Relaxed structures: Y2PtZn

Biaxial strain was applied to Y2PtZn in the (001) plane. Positive strain is tensile. The atoms and the rest of the lattice relaxed, so that the only stress is the imposed one.

Y2PtZn (P4/mmm), relaxed in BLYP (SIESTA):
{"group": "P4/mmm", "cell": {"a": 3.589, "c": 7.036}, "sites": [["Pt", "1d", 0.5, 0.5, 0.5], ["Y", "2g", 0, 0, 0.259], ["Zn", "1c", 0.5, 0.5, 0]]}

Y2PtZn (P4/mmm), -0.5% biaxial strain in the (001) plane, relaxed in PBE (VASP):
{"group": "P4/mmm", "cell": {"a": 3.536, "c": 7.057}, "sites": [["Pt", "1d", 0.5, 0.5, 0.5], ["Y", "2g", 0, 0, 0.2608], ["Zn", "1c", 0.5, 0.5, 0]]}

Y2PtZn (P4/mmm), -0.5% biaxial strain in the (001) plane, relaxed in PBEsol (our DFT code):
{"group": "P4/mmm", "cell": {"a": 3.488, "c": 6.94}, "sites": [["Pt", "1d", 0.5, 0.5, 0.5], ["Y", "2g", 0, 0, 0.2597], ["Zn", "1c", 0.5, 0.5, 0]]}

Y2PtZn (P4/mmm), -0.5% biaxial strain in the (001) plane, relaxed in r2SCAN (our DFT code):
{"group": "P4/mmm", "cell": {"a": 3.52, "c": 7.028}, "sites": [["Pt", "1d", 0.5, 0.5, 0.5], ["Y", "2g", 0, 0, 0.2608], ["Zn", "1c", 0.5, 0.5, 0]]}

Y2PtZn (P4/mmm), -0.5% biaxial strain in the (001) plane, relaxed in BLYP (SIESTA):
{"group": "P4/mmm", "cell": {"a": 3.571, "c": 7.075}, "sites": [["Pt", "1d", 0.5, 0.5, 0.5], ["Y", "2g", 0, 0, 0.2591], ["Zn", "1c", 0.5, 0.5, 0]]}

Y2PtZn (P4/mmm), +0.5% biaxial strain in the (001) plane, relaxed in PBE (VASP):
{"group": "P4/mmm", "cell": {"a": 3.571, "c": 6.986}, "sites": [["Pt", "1d", 0.5, 0.5, 0.5], ["Y", "2g", 0, 0, 0.2607], ["Zn", "1c", 0.5, 0.5, 0]]}

Y2PtZn (P4/mmm), +0.5% biaxial strain in the (001) plane, relaxed in PBEsol (our DFT code):
{"group": "P4/mmm", "cell": {"a": 3.523, "c": 6.869}, "sites": [["Pt", "1d", 0.5, 0.5, 0.5], ["Y", "2g", 0, 0, 0.2596], ["Zn", "1c", 0.5, 0.5, 0]]}

Y2PtZn (P4/mmm), +0.5% biaxial strain in the (001) plane, relaxed in r2SCAN (our DFT code):
{"group": "P4/mmm", "cell": {"a": 3.556, "c": 6.96}, "sites": [["Pt", "1d", 0.5, 0.5, 0.5], ["Y", "2g", 0, 0, 0.2608], ["Zn", "1c", 0.5, 0.5, 0]]}

Y2PtZn (P4/mmm), +0.5% biaxial strain in the (001) plane, relaxed in BLYP (SIESTA):
{"group": "P4/mmm", "cell": {"a": 3.607, "c": 7.002}, "sites": [["Pt", "1d", 0.5, 0.5, 0.5], ["Y", "2g", 0, 0, 0.259], ["Zn", "1c", 0.5, 0.5, 0]]}

Y2PtZn (P4/mmm), +1% biaxial strain in the (001) plane, relaxed in PBE (VASP):
{"group": "P4/mmm", "cell": {"a": 3.589, "c": 6.953}, "sites": [["Pt", "1d", 0.5, 0.5, 0.5], ["Y", "2g", 0, 0, 0.2606], ["Zn", "1c", 0.5, 0.5, 0]]}

Y2PtZn (P4/mmm), +1% biaxial strain in the (001) plane, relaxed in PBEsol (our DFT code):
{"group": "P4/mmm", "cell": {"a": 3.54, "c": 6.834}, "sites": [["Pt", "1d", 0.5, 0.5, 0.5], ["Y", "2g", 0, 0, 0.2596], ["Zn", "1c", 0.5, 0.5, 0]]}

Y2PtZn (P4/mmm), +1% biaxial strain in the (001) plane, relaxed in r2SCAN (our DFT code):
{"group": "P4/mmm", "cell": {"a": 3.573, "c": 6.927}, "sites": [["Pt", "1d", 0.5, 0.5, 0.5], ["Y", "2g", 0, 0, 0.2608], ["Zn", "1c", 0.5, 0.5, 0]]}

Y2PtZn (P4/mmm), +1% biaxial strain in the (001) plane, relaxed in BLYP (SIESTA):
{"group": "P4/mmm", "cell": {"a": 3.625, "c": 6.969}, "sites": [["Pt", "1d", 0.5, 0.5, 0.5], ["Y", "2g", 0, 0, 0.2589], ["Zn", "1c", 0.5, 0.5, 0]]}

Y2PtZn (P4/mmm), +1% biaxial strain in the (001) plane, other dimensions held, relaxed in PBE (VASP):
{"group": "P4/mmm", "cell": {"a": 3.589, "c": 7.02}, "sites": [["Pt", "1d", 0.5, 0.5, 0.5], ["Y", "2g", 0, 0, 0.2615], ["Zn", "1c", 0.5, 0.5, 0]]}

Y2PtZn (P4/mmm), +1% biaxial strain in the (001) plane, other dimensions held, relaxed in PBEsol (our DFT code):
{"group": "P4/mmm", "cell": {"a": 3.54, "c": 6.904}, "sites": [["Pt", "1d", 0.5, 0.5, 0.5], ["Y", "2g", 0, 0, 0.2605], ["Zn", "1c", 0.5, 0.5, 0]]}

Y2PtZn (P4/mmm), +1% biaxial strain in the (001) plane, other dimensions held, relaxed in r2SCAN (our DFT code):
{"group": "P4/mmm", "cell": {"a": 3.573, "c": 6.994}, "sites": [["Pt", "1d", 0.5, 0.5, 0.5], ["Y", "2g", 0, 0, 0.2616], ["Zn", "1c", 0.5, 0.5, 0]]}

Y2PtZn (P4/mmm), +1% biaxial strain in the (001) plane, other dimensions held, relaxed in BLYP (SIESTA):
{"group": "P4/mmm", "cell": {"a": 3.625, "c": 7.036}, "sites": [["Pt", "1d", 0.5, 0.5, 0.5], ["Y", "2g", 0, 0, 0.2599], ["Zn", "1c", 0.5, 0.5, 0]]}
